Relaxed structures: TaRuRhGa

In TaRuRhGa, one Ga atom in 8 was replaced by Zn or Ge. All runs used one cell of 32 atoms, in which the atoms and the lattice relaxed.

TaRuRhGa (I-4m2), relaxed in PBEsol:
{"group": "I-4m2", "cell": {"a": 4.123, "c": 6.822}, "sites": [["Ga", "2b", 0, 0, 0.5], ["Rh", "2d", 0, 0.5, 0.75], ["Ru", "2c", 0, 0.5, 0.25], ["Ta", "2a", 0, 0, 0]]}

TaRuRhGa (I-4m2), relaxed in r2SCAN+SOC:
{"group": "I-4m2", "cell": {"a": 4.151, "c": 6.811}, "sites": [["Ga", "2b", 0, 0, 0.5], ["Rh", "2d", 0, 0.5, 0.75], ["Ru", "2c", 0, 0.5, 0.25], ["Ta", "2a", 0, 0, 0]]}

TaRuRhGa (I-4m2), relaxed in HSE06:
{"group": "I-4m2", "cell": {"a": 4.152, "c": 6.762}, "sites": [["Ga", "2b", 0, 0, 0.5], ["Rh", "2d", 0, 0.5, 0.75], ["Ru", "2c", 0, 0.5, 0.25], ["Ta", "2a", 0, 0, 0]]}

TaRuRhGa (I-4m2), relaxed in HISS:
{"group": "I-4m2", "cell": {"a": 4.145, "c": 6.71}, "sites": [["Ga", "2b", 0, 0, 0.5], ["Rh", "2d", 0, 0.5, 0.75], ["Ru", "2c", 0, 0.5, 0.25], ["Ta", "2a", 0, 0, 0]]}

Zn substituting for Ga in TaRuRhGa (I-4m2), 1 in 8, relaxed in r2SCAN:
{"group": "I-4m2", "cell": {"a": 8.339, "c": 13.486}, "sites": [["Ga", "2b", 0, 0, 0.5], ["Ga", "4f", 0, 0.5, 0.5], ["Ga", "8h", 0.25, 0.25, 0.25], ["Rh", "8i", 0, 0.2494, 0.1275], ["Rh", "8i", 0, 0.25, 0.6224], ["Ru", "8i", 0, 0.2502, 0.8725], ["Ru", "8i", 0, 0.2509, 0.3768], ["Ta", "2c", 0, 0.5, 0.25], ["Ta", "2d", 0, 0.5, 0.75], ["Ta", "4e", 0, 0, 0.2518], ["Ta", "8g", 0.2457, 0.2457, 0], ["Zn", "2a", 0, 0, 0]]}

Zn substituting for Ga in TaRuRhGa (I-4m2), 1 in 8, relaxed in PBEsol:
{"group": "I-4m2", "cell": {"a": 8.282, "c": 13.505}, "sites": [["Ga", "2b", 0, 0, 0.5], ["Ga", "4f", 0, 0.5, 0], ["Ga", "8h", 0.2499, 0.2501, 0.75], ["Rh", "8i", 0, 0.2495, 0.127], ["Rh", "8i", 0, 0.2499, 0.6228], ["Ru", "8i", 0, 0.2503, 0.8729], ["Ru", "8i", 0, 0.2508, 0.3765], ["Ta", "2c", 0, 0.5, 0.25], ["Ta", "2d", 0, 0.5, 0.75], ["Ta", "4e", 0, 0, 0.2514], ["Ta", "8g", 0.2462, 0.2462, 0], ["Zn", "2a", 0, 0, 0]]}

Zn substituting for Ga in TaRuRhGa (I-4m2), 1 in 8, relaxed in r2SCAN+SOC:
{"group": "I-4m2", "cell": {"a": 8.338, "c": 13.483}, "sites": [["Ga", "2b", 0, 0, 0.5], ["Ga", "4f", 0, 0.5, 0.5], ["Ga", "8h", 0.25, 0.25, 0.25], ["Rh", "8i", 0, 0.2494, 0.1276], ["Rh", "8i", 0, 0.2501, 0.6223], ["Ru", "8i", 0, 0.2501, 0.8724], ["Ru", "8i", 0, 0.251, 0.377], ["Ta", "2c", 0, 0.5, 0.25], ["Ta", "2d", 0, 0.5, 0.75], ["Ta", "4e", 0, 0, 0.2519], ["Ta", "8g", 0.2456, 0.2456, 0], ["Zn", "2a", 0, 0, 0]]}

Zn substituting for Ga in TaRuRhGa (I-4m2), 1 in 8, relaxed in HSE06:
{"group": "I-4m2", "cell": {"a": 8.342, "c": 13.387}, "sites": [["Ga", "2b", 0, 0, 0.5], ["Ga", "4f", 0, 0.5, 0.5001], ["Ga", "8h", 0.2497, 0.2504, 0.25], ["Rh", "8i", 0, 0.2489, 0.13], ["Rh", "8i", 0, 0.2506, 0.6208], ["Ru", "8i", 0, 0.2494, 0.8704], ["Ru", "8i", 0, 0.2516, 0.3787], ["Ta", "2c", 0, 0.5, 0.25], ["Ta", "2d", 0, 0.5, 0.75], ["Ta", "4e", 0, 0, 0.2539], ["Ta", "8g", 0.2432, 0.2432, 0], ["Zn", "2a", 0, 0, 0]]}

Zn substituting for Ga in TaRuRhGa (I-4m2), 1 in 8, relaxed in HISS:
{"group": "I-4m2", "cell": {"a": 8.329, "c": 13.29}, "sites": [["Ga", "2b", 0, 0, 0.5], ["Ga", "4f", 0, 0.5, 0.5003], ["Ga", "8h", 0.2493, 0.2507, 0.25], ["Rh", "8i", 0, 0.2487, 0.1314], ["Rh", "8i", 0, 0.251, 0.6201], ["Ru", "8i", 0, 0.2489, 0.869], ["Ru", "8i", 0, 0.252, 0.3798], ["Ta", "2c", 0, 0.5, 0.25], ["Ta", "2d", 0, 0.5, 0.75], ["Ta", "4e", 0, 0, 0.2551], ["Ta", "8g", 0.2416, 0.2416, 0], ["Zn", "2a", 0, 0, 0]]}

Ge substituting for Ga in TaRuRhGa (I-4m2), 1 in 8, relaxed in r2SCAN:
{"group": "I-4m2", "cell": {"a": 8.258, "c": 13.775}, "sites": [["Ga", "2b", 0, 0, 0.5], ["Ga", "4f", 0, 0.5, 0.0001], ["Ga", "8h", 0.2498, 0.2502, 0.75], ["Ge", "2a", 0, 0, 0], ["Rh", "8i", 0, 0.2505, 0.1256], ["Rh", "8i", 0, 0.2511, 0.6252], ["Ru", "8i", 0, 0.2484, 0.8758], ["Ru", "8i", 0, 0.2497, 0.3754], ["Ta", "2c", 0, 0.5, 0.25], ["Ta", "2d", 0, 0.5, 0.75], ["Ta", "4e", 0, 0, 0.251], ["Ta", "8g", 0.2493, 0.2493, 0.5]]}

Ge substituting for Ga in TaRuRhGa (I-4m2), 1 in 8, relaxed in PBEsol:
{"group": "I-4m2", "cell": {"a": 8.203, "c": 13.79}, "sites": [["Ga", "2b", 0, 0, 0.5], ["Ga", "4f", 0, 0.5, 0.0001], ["Ga", "8h", 0.2498, 0.2502, 0.75], ["Ge", "2a", 0, 0, 0], ["Rh", "8i", 0, 0.2506, 0.1256], ["Rh", "8i", 0, 0.2511, 0.6253], ["Ru", "8i", 0, 0.2484, 0.8759], ["Ru", "8i", 0, 0.2497, 0.3753], ["Ta", "2c", 0, 0.5, 0.25], ["Ta", "2d", 0, 0.5, 0.75], ["Ta", "4e", 0, 0, 0.2509], ["Ta", "8g", 0.2492, 0.2492, 0.5]]}

Ge substituting for Ga in TaRuRhGa (I-4m2), 1 in 8, relaxed in r2SCAN+SOC:
{"group": "I-4m2", "cell": {"a": 8.257, "c": 13.773}, "sites": [["Ga", "2b", 0, 0, 0.5], ["Ga", "4f", 0, 0.5, 0.0001], ["Ga", "8h", 0.2498, 0.2502, 0.75], ["Ge", "2a", 0, 0, 0], ["Rh", "8i", 0, 0.2505, 0.1256], ["Rh", "8i", 0, 0.2511, 0.6252], ["Ru", "8i", 0, 0.2484, 0.8757], ["Ru", "8i", 0, 0.2497, 0.3754], ["Ta", "2c", 0, 0.5, 0.25], ["Ta", "2d", 0, 0.5, 0.75], ["Ta", "4e", 0, 0, 0.2511], ["Ta", "8g", 0.2494, 0.2494, 0.5]]}

Ge substituting for Ga in TaRuRhGa (I-4m2), 1 in 8, relaxed in HSE06:
{"group": "I-4m2", "cell": {"a": 8.259, "c": 13.671}, "sites": [["Ga", "2b", 0, 0, 0.5], ["Ga", "4f", 0, 0.5, 0.0001], ["Ga", "8h", 0.2498, 0.2502, 0.75], ["Ge", "2a", 0, 0, 0], ["Rh", "8i", 0, 0.2501, 0.1252], ["Rh", "8i", 0, 0.2509, 0.6251], ["Ru", "8i", 0, 0.2483, 0.8759], ["Ru", "8i", 0, 0.2498, 0.3753], ["Ta", "2c", 0, 0.5, 0.25], ["Ta", "2d", 0, 0.5, 0.75], ["Ta", "4e", 0, 0, 0.251], ["Ta", "8g", 0.2493, 0.2493, 0.5]]}

Ge substituting for Ga in TaRuRhGa (I-4m2), 1 in 8, relaxed in HISS:
{"group": "I-4m2", "cell": {"a": 8.246, "c": 13.565}, "sites": [["Ga", "2b", 0, 0, 0.5], ["Ga", "4f", 0, 0.5, 0], ["Ga", "8h", 0.2499, 0.2501, 0.75], ["Ge", "2a", 0, 0, 0], ["Rh", "8i", 0, 0.2498, 0.1251], ["Rh", "8i", 0, 0.2509, 0.6249], ["Ru", "8i", 0, 0.2483, 0.8757], ["Ru", "8i", 0, 0.25, 0.3754], ["Ta", "2c", 0, 0.5, 0.25], ["Ta", "2d", 0, 0.5, 0.75], ["Ta", "4e", 0, 0, 0.2512], ["Ta", "8g", 0.2495, 0.2495, 0.5]]}
